Relaxed structures: HfTi2GeO8

In HfTi2GeO8, one Ge atom in 4 was replaced by Si, Sb or Bi. All runs used one cell of 48 atoms, in which the atoms and the lattice relaxed.

HfTi2GeO8 (Pmm2), relaxed in r2SCAN:
{"group": "Pmm2", "cell": {"a": 3.792, "b": 3.799, "c": 9.866}, "sites": [["Ge", "1d", 0.5, 0.5, 0.2389], ["Hf", "1c", 0.5, 0, 0.4956], ["O", "1a", 0, 0, 0.5586], ["O", "1a", 0, 0, 0.9611], ["O", "1b", 0, 0.5, 0.2034], ["O", "1b", 0, 0.5, 0.802], ["O", "1c", 0.5, 0, 0.2777], ["O", "1c", 0.5, 0, 0.7182], ["O", "1d", 0.5, 0.5, 0.0498], ["O", "1d", 0.5, 0.5, 0.4294], ["Ti", "1a", 0, 0, 0.7623], ["Ti", "1b", 0, 0.5, 0.0031]]}

Si substituting for Ge in HfTi2GeO8 (Pmm2), 1 in 4, relaxed in r2SCAN:
{"group": "Fmm2", "cell": {"a": 7.573, "b": 15.118, "c": 19.663}, "sites": [["Ge", "4a", 0, 0, 0.7572], ["Ge", "8c", 0, 0.248, 0.2549], ["Hf", "8b", 0.25, 0.25, 0.1266], ["Hf", "8d", 0.2485, 0, 0.1301], ["O", "4a", 0, 0, 0.1657], ["O", "4a", 0, 0, 0.3444], ["O", "4a", 0, 0, 0.6627], ["O", "4a", 0, 0, 0.8514], ["O", "8b", 0.25, 0.25, 0.0161], ["O", "8b", 0.25, 0.25, 0.2361], ["O", "8c", 0, 0.121, 0.2709], ["O", "8c", 0, 0.1227, 0.4735], ["O", "8c", 0, 0.1252, 0.7732], ["O", "8c", 0, 0.1265, 0.9737], ["O", "8c", 0, 0.2482, 0.349], ["O", "8c", 0, 0.2487, 0.1598], ["O", "8d", 0.243, 0, 0.2389], ["O", "8d", 0.2452, 0, 0.0164], ["O", "16e", 0.2483, 0.1242, 0.5963], ["O", "16e", 0.2495, 0.1244, 0.3939], ["Si", "4a", 0, 0, 0.2555], ["Ti", "8c", 0, 0.1234, 0.3716], ["Ti", "8c", 0, 0.1258, 0.8731], ["Ti", "16e", 0.2496, 0.1242, 0.4938]]}

Si substituting for Ge in HfTi2GeO8 (Pmm2), 1 in 4, relaxed in PBEsol:
{"group": "Fmm2", "cell": {"a": 7.564, "b": 15.09, "c": 19.695}, "sites": [["Ge", "4a", 0, 0, 0.7572], ["Ge", "8c", 0, 0.2478, 0.2549], ["Hf", "8b", 0.25, 0.25, 0.126], ["Hf", "8d", 0.2485, 0, 0.1295], ["O", "4a", 0, 0, 0.1653], ["O", "4a", 0, 0, 0.3448], ["O", "4a", 0, 0, 0.6623], ["O", "4a", 0, 0, 0.852], ["O", "8b", 0.25, 0.25, 0.0159], ["O", "8b", 0.25, 0.25, 0.235], ["O", "8c", 0, 0.1208, 0.2717], ["O", "8c", 0, 0.1227, 0.4736], ["O", "8c", 0, 0.1253, 0.7742], ["O", "8c", 0, 0.1265, 0.9739], ["O", "8c", 0, 0.2481, 0.3496], ["O", "8c", 0, 0.2484, 0.1593], ["O", "8d", 0.2428, 0, 0.2381], ["O", "8d", 0.2448, 0, 0.0163], ["O", "16e", 0.2477, 0.1241, 0.5957], ["O", "16e", 0.2495, 0.1244, 0.3942], ["Si", "4a", 0, 0, 0.2555], ["Ti", "8c", 0, 0.1233, 0.3723], ["Ti", "8c", 0, 0.1258, 0.8738], ["Ti", "16e", 0.2496, 0.1242, 0.4937]]}

Sb substituting for Ge in HfTi2GeO8 (Pmm2), 1 in 4, relaxed in r2SCAN:
{"group": "Fmm2", "cell": {"a": 7.658, "b": 15.259, "c": 19.738}, "sites": [["Ge", "4a", 0, 0, 0.755], ["Ge", "8c", 0, 0.2465, 0.7556], ["Hf", "8b", 0.25, 0.25, 0.1273], ["Hf", "8d", 0.2465, 0, 0.6228], ["O", "4a", 0, 0, 0.1553], ["O", "4a", 0, 0, 0.3555], ["O", "4a", 0, 0, 0.6588], ["O", "4a", 0, 0, 0.8492], ["O", "8b", 0.25, 0.25, 0.0159], ["O", "8b", 0.25, 0.25, 0.2362], ["O", "8c", 0, 0.1235, 0.9746], ["O", "8c", 0, 0.1235, 0.7725], ["O", "8c", 0, 0.1276, 0.2741], ["O", "8c", 0, 0.1277, 0.475], ["O", "8c", 0, 0.2481, 0.6604], ["O", "8c", 0, 0.2484, 0.85], ["O", "8d", 0.2446, 0, 0.5156], ["O", "8d", 0.2464, 0, 0.734], ["O", "16e", 0.2465, 0.1257, 0.096], ["O", "16e", 0.2496, 0.1258, 0.8947], ["Sb", "4a", 0, 0, 0.2564], ["Ti", "8c", 0, 0.124, 0.8748], ["Ti", "8c", 0, 0.1291, 0.3778], ["Ti", "16e", 0.2485, 0.1262, 0.9933]]}

Sb substituting for Ge in HfTi2GeO8 (Pmm2), 1 in 4, relaxed in PBEsol:
{"group": "Fmm2", "cell": {"a": 7.65, "b": 15.24, "c": 19.755}, "sites": [["Ge", "4a", 0, 0, 0.7552], ["Ge", "8c", 0, 0.2464, 0.7557], ["Hf", "8b", 0.25, 0.25, 0.1266], ["Hf", "8d", 0.2466, 0, 0.6223], ["O", "4a", 0, 0, 0.1549], ["O", "4a", 0, 0, 0.3562], ["O", "4a", 0, 0, 0.6582], ["O", "4a", 0, 0, 0.8499], ["O", "8b", 0.25, 0.25, 0.0156], ["O", "8b", 0.25, 0.25, 0.2352], ["O", "8c", 0, 0.1235, 0.7737], ["O", "8c", 0, 0.1235, 0.9748], ["O", "8c", 0, 0.1276, 0.4754], ["O", "8c", 0, 0.1279, 0.2753], ["O", "8c", 0, 0.2477, 0.6599], ["O", "8c", 0, 0.2483, 0.8507], ["O", "8d", 0.2445, 0, 0.5152], ["O", "8d", 0.2461, 0, 0.7329], ["O", "16e", 0.2456, 0.1257, 0.0953], ["O", "16e", 0.2497, 0.1258, 0.895], ["Sb", "4a", 0, 0, 0.2565], ["Ti", "8c", 0, 0.124, 0.8756], ["Ti", "8c", 0, 0.1291, 0.3785], ["Ti", "16e", 0.2486, 0.1261, 0.9932]]}

Bi substituting for Ge in HfTi2GeO8 (Pmm2), 1 in 4, spin-polarized, relaxed in r2SCAN:
48
Lattice="7.6266 0 0 3.8133 -7.6457 0.037 -3.8133 0.0493 -10.0874" pbc="T T T"
Ti 0 -3.774 -10.037
Ti 3.813 -3.786 -9.975
Ti 0 -0.017 -10.007
Ti 3.813 0.016 -10.046
O 1.907 -3.766 -9.624
O 5.72 -3.766 -9.624
O -1.904 0.028 -9.637
O 1.905 0.028 -9.637
O 0 -3.725 -8.083
O 0 -0.077 -8.06
O 7.627 -7.569 -8.028
O 3.813 -3.752 -8.026
Ti 1.892 -3.679 -7.651
Ti 5.735 -3.679 -7.651
Ti 1.901 -7.581 -7.634
Ti 5.726 -7.581 -7.634
O 1.932 -5.697 -7.281
O 5.695 -5.697 -7.281
O 2.003 -1.859 -7.23
O 5.624 -1.859 -7.23
O 1.624 -3.716 -5.685
O 6.003 -3.716 -5.685
O -1.804 0.017 -5.666
O 1.804 0.017 -5.666
Hf 1.963 -5.656 -5.179
Hf 5.664 -5.656 -5.179
Hf 1.888 -1.866 -4.962
Hf 5.738 -1.866 -4.962
O 3.813 -5.231 -4.859
O 7.627 -5.786 -4.575
O 3.813 -1.938 -4.321
O 0 -1.792 -4.223
O 2.175 -5.823 -3.024
O 5.452 -5.823 -3.024
O 1.927 -1.946 -2.792
O 5.7 -1.946 -2.792
Bi 7.627 -5.778 -2.436
Ge 3.813 -2.021 -2.373
Ge 3.813 -5.746 -2.299
Ge 7.627 -1.856 -2.332
O 3.813 -3.858 -1.974
O 0 -0.027 -1.952
O 7.627 -3.686 -1.881
O 3.813 -0.191 -1.9
O 3.813 -5.747 -0.468
O 3.813 -1.992 -0.428
O 7.627 -1.875 -0.399
O 7.627 -5.76 -0.21

Bi substituting for Ge in HfTi2GeO8 (Pmm2), 1 in 4, spin-polarized, relaxed in PBEsol:
48
Lattice="7.615 0 0 3.8075 -7.6356 0.0387 -3.8075 0.0515 -10.0893" pbc="T T T"
Ti 0 -3.773 -10.028
Ti 3.808 -3.777 -9.968
Ti 0 -0.003 -10.001
Ti 3.808 0.024 -10.035
O 1.904 -3.762 -9.619
O 5.711 -3.762 -9.619
O -1.901 0.034 -9.633
O 1.902 0.034 -9.633
O 0 -3.726 -8.077
O 0 -0.082 -8.055
O 7.615 -7.553 -8.022
O 3.808 -3.742 -8.021
Ti 1.891 -3.675 -7.654
Ti 5.724 -3.675 -7.654
Ti 1.901 -7.569 -7.635
Ti 5.715 -7.569 -7.635
O 1.94 -5.686 -7.285
O 5.675 -5.686 -7.285
O 2.001 -1.854 -7.233
O 5.614 -1.854 -7.233
O 1.621 -3.712 -5.694
O 5.994 -3.712 -5.694
O -1.801 0.02 -5.677
O 1.801 0.02 -5.677
Hf 1.957 -5.647 -5.185
Hf 5.659 -5.647 -5.185
Hf 1.887 -1.861 -4.979
Hf 5.728 -1.861 -4.979
O 3.808 -5.226 -4.82
O 7.615 -5.767 -4.584
O 3.808 -1.932 -4.335
O 0 -1.785 -4.238
O 2.156 -5.822 -3.037
O 5.459 -5.822 -3.037
O 1.924 -1.944 -2.815
O 5.692 -1.944 -2.815
Bi 7.615 -5.77 -2.433
Ge 3.808 -2.021 -2.37
Ge 3.808 -5.739 -2.31
Ge 7.615 -1.852 -2.334
O 3.808 -3.861 -1.959
O 7.615 -3.684 -1.86
O 3.808 -0.19 -1.876
O 0 -0.021 -1.939
O 3.808 -5.741 -0.461
O 3.808 -1.997 -0.425
O 7.615 -1.868 -0.392
O 7.615 -5.751 -0.198
